Crystal record: Li4Mn3FeAs4O16 (Pm)

This crystal was derived from LiMnAsO4 (Pnma) by replacing 25% of the Mn by Fe in an ordered pattern.

How was it computed?
We optimised the atoms and lattice with plane-wave PBE in our DFT code, keeping the symmetry. We then ran the hybrid HSE06 (VASP) on the result.

Computing times, on virtual CPUs of a shared Intel Xeon (Granite Rapids) server
Method | k-points | One run
PBE (our DFT code) | 2×3×4 | 98 s on 6 CPUs
r2SCAN (our DFT code) | 2×3×4 | 1.8 min on 8 CPUs
HSE06 (VASP) | 1×2×2 | not given
One run is the wall time to compute the 28-atom cell from scratch, at fixed geometry with those k-points, plus any analysis of its bands, orbitals and charges, which differs between methods.

The formation energy's elemental references include antiferromagnetic fcc Mn. Bulk Li4Mn3FeAs4O16 was computed with parallel spins. At its relaxed geometry under PBE, the lower of two antiparallel starts ends about 45 meV per magnetic atom lower, so the moment, gap and stability given are not the ground state's.

What does the calculation predict?
Property | Method and value
Band gap (eV) | PBE gives 0.22, HSE06 gives 2.49
Formation energy (eV/atom) | PBE gives −1.512
Spin moment per atom (μB) | PBE gives 0.68, HSE06 gives 0.68
Volume per atom (Å³) | PBE gives 11.85

The PBE gap is so narrow that the bands may be crossed or inverted.

What is known of its stability?
At 0 K, the machine-learned potential CHGNet 0.3.0 finds no imaginary vibration in a supercell of 56 atoms.

Where are the atoms?
The crystal is monoclinic (Pm). Its primitive cell in extended XYZ format, in Å:
28
Lattice="0.0033 0 -10.8031 0 6.1893 0 4.9628 0 -0.0015" pbc="T T T"
Li 0.008 6.188 -10.769
Li 2.476 0.003 -5.393
Li 0.008 3.096 -10.769
Li 2.476 3.091 -5.393
O 1.141 4.642 -9.749
O 3.839 1.547 -1.019
O 1.366 4.642 -4.396
O 3.569 1.547 -6.413
O 1.43 1.547 -10.232
O 3.539 4.642 -0.548
O 3.922 4.642 -6.013
O 1.047 1.547 -4.857
O 3.873 3.308 -3.63
O 1.394 2.883 -1.803
O 1.043 0.205 -7.23
O 3.606 5.981 -8.987
O 1.043 2.89 -7.23
O 3.606 3.303 -8.987
O 3.873 5.976 -3.63
O 1.394 0.211 -1.803
Fe 0.097 4.642 -7.787
Mn 2.446 4.642 -2.395
Mn 4.908 1.547 -3.007
Mn 2.541 1.547 -8.408
As 4.629 4.642 -4.442
As 2.844 4.642 -9.777
As 0.306 1.547 -6.407
As 2.14 1.547 -0.993